Relaxed structures: CuGaS2

In CuGaS2, one Ga atom in 8 was replaced by Zn, Ge or Sn. All runs used one cell of 32 atoms, in which the atoms and the lattice relaxed.

Zn substituting for Ga in CuGaS2 (I-42d), 1 in 8, relaxed in r2SCAN (VASP):
{"group": "I-4", "cell": {"a": 7.501, "c": 21.141}, "sites": [["Cu", "4e", 0, 0, 0.2484], ["Cu", "4f", 0, 0.5, 0.5013], ["Cu", "8g", 0.2481, 0.7487, 0.6253], ["Ga", "2b", 0, 0, 0.5], ["Ga", "2c", 0, 0.5, 0.25], ["Ga", "2d", 0, 0.5, 0.75], ["Ga", "8g", 0.2463, 0.7478, 0.8759], ["S", "8g", 0.0002, 0.2476, 0.6886], ["S", "8g", 0.0002, 0.2509, 0.1868], ["S", "8g", 0.0003, 0.2505, 0.4374], ["S", "8g", 0.0012, 0.2522, 0.9367], ["Zn", "2a", 0, 0, 0]]}

Zn substituting for Ga in CuGaS2 (I-42d), 1 in 8, relaxed in PBEsol (GPAW):
{"group": "I-4", "cell": {"a": 7.481, "c": 21.202}, "sites": [["Cu", "4e", 0, 0, 0.2487], ["Cu", "4f", 0, 0.5, 0.5011], ["Cu", "8g", 0.2483, 0.7488, 0.6251], ["Ga", "2b", 0, 0, 0.5], ["Ga", "2c", 0, 0.5, 0.25], ["Ga", "2d", 0, 0.5, 0.75], ["Ga", "8g", 0.2458, 0.7482, 0.8761], ["S", "8g", 0.0029, 0.7552, 0.6883], ["S", "8g", 0.003, 0.7525, 0.1868], ["S", "8g", 0.0034, 0.2538, 0.4375], ["S", "8g", 0.0047, 0.2529, 0.9375], ["Zn", "2a", 0, 0, 0]]}

Ge substituting for Ga in CuGaS2 (I-42d), 1 in 8, spin-polarized, relaxed in r2SCAN (VASP):
{"group": "I-4", "cell": {"a": 7.545, "c": 21.149}, "sites": [["Cu", "4e", 0, 0, 0.2474], ["Cu", "4f", 0, 0.5, 0.0009], ["Cu", "8g", 0.2495, 0.2502, 0.8745], ["Ga", "2b", 0, 0, 0.5], ["Ga", "2c", 0, 0.5, 0.25], ["Ga", "2d", 0, 0.5, 0.75], ["Ga", "8g", 0.2444, 0.2482, 0.6263], ["Ge", "2a", 0, 0, 0], ["S", "8g", 0.0003, 0.7513, 0.4372], ["S", "8g", 0.0007, 0.7371, 0.9346], ["S", "8g", 0.002, 0.252, 0.1867], ["S", "8g", 0.0026, 0.7531, 0.6896]]}

Ge substituting for Ga in CuGaS2 (I-42d), 1 in 8, spin-polarized, relaxed in PBEsol (GPAW):
{"group": "I-4", "cell": {"a": 7.529, "c": 21.2}, "sites": [["Cu", "4e", 0, 0, 0.2479], ["Cu", "4f", 0, 0.5, 0.0012], ["Cu", "8g", 0.2494, 0.2499, 0.8747], ["Ga", "2b", 0, 0, 0.5], ["Ga", "2c", 0, 0.5, 0.25], ["Ga", "2d", 0, 0.5, 0.75], ["Ga", "8g", 0.2448, 0.2485, 0.6261], ["Ge", "2a", 0, 0, 0], ["S", "8g", 0.0012, 0.7515, 0.1867], ["S", "8g", 0.0023, 0.2641, 0.9354], ["S", "8g", 0.0029, 0.2518, 0.4371], ["S", "8g", 0.0059, 0.7557, 0.6892]]}

Sn substituting for Ga in CuGaS2 (I-42d), 1 in 8, spin-polarized, relaxed in r2SCAN (VASP):
{"group": "I-4", "cell": {"a": 7.567, "c": 21.323}, "sites": [["Cu", "4e", 0, 0, 0.2446], ["Cu", "4f", 0, 0.5, 0.0024], ["Cu", "8g", 0.2464, 0.2471, 0.3731], ["Ga", "2b", 0, 0, 0.5], ["Ga", "2c", 0, 0.5, 0.25], ["Ga", "2d", 0, 0.5, 0.75], ["Ga", "8g", 0.2408, 0.2455, 0.6278], ["S", "8g", 0.0007, 0.7519, 0.4371], ["S", "8g", 0.001, 0.7241, 0.93], ["S", "8g", 0.0025, 0.2544, 0.1861], ["S", "8g", 0.0029, 0.7565, 0.6918], ["Sn", "2a", 0, 0, 0]]}

Sn substituting for Ga in CuGaS2 (I-42d), 1 in 8, spin-polarized, relaxed in PBEsol (GPAW):
{"group": "I-4", "cell": {"a": 7.547, "c": 21.363}, "sites": [["Cu", "4e", 0, 0, 0.2452], ["Cu", "4f", 0, 0.5, 0.0025], ["Cu", "8g", 0.2462, 0.2475, 0.3732], ["Ga", "2b", 0, 0, 0.5], ["Ga", "2c", 0, 0.5, 0.25], ["Ga", "2d", 0, 0.5, 0.75], ["Ga", "8g", 0.2417, 0.2458, 0.6275], ["S", "8g", 0.0009, 0.7492, 0.1861], ["S", "8g", 0.0025, 0.2512, 0.4371], ["S", "8g", 0.0025, 0.2768, 0.931], ["S", "8g", 0.006, 0.7589, 0.6913], ["Sn", "2a", 0, 0, 0]]}
